Relaxed structures: PdCu

The crystal structure of PdCu was changed from CsCl type to CuPt type or P2/m. The composition was held, and the atoms and the lattice relaxed within each structure's symmetry.

PdCu (Pm-3m), relaxed in rMS-RPBEl (VASP):
{"group": "Pm-3m", "cell": {"a": 2.977}, "sites": [["Cu", "1b", 0.5, 0.5, 0.5], ["Pd", "1a", 0, 0, 0]]}

PdCu (R-3m), relaxed in rMS-RPBEl (VASP):
{"group": "R-3m", "cell": {"a": 2.691, "c": 12.744}, "sites": [["Cu", "3b", 0, 0, 0.5], ["Pd", "3a", 0, 0, 0]]}

PdCu (P4/mmm), relaxed in r2SCAN (VASP):
{"group": "P4/mmm", "cell": {"a": 2.983, "c": 2.985}, "sites": [["Cu", "1d", 0.5, 0.5, 0.5], ["Pd", "1a", 0, 0, 0]]}

PdCu (started in P4/mmm), relaxed in rMS-RPBEl (VASP):
{"group": "Cmmm", "cell": {"a": 4.214, "b": 4.215, "c": 2.972}, "sites": [["Cu", "2c", 0, 0.5, 0.5], ["Pd", "2a", 0, 0, 0]]}
